Relaxed structures: NiH

In NiH, every Ni atom was replaced by Li, Na or K. Each began in the structure of NiH, and the atoms and the lattice relaxed within its symmetry.

NiH (Fm-3m), relaxed in PBEsol (VASP):
{"group": "Fm-3m", "cell": {"a": 3.671}, "sites": [["H", "4b", 0, 0, 0.5], ["Ni", "4a", 0, 0, 0]]}
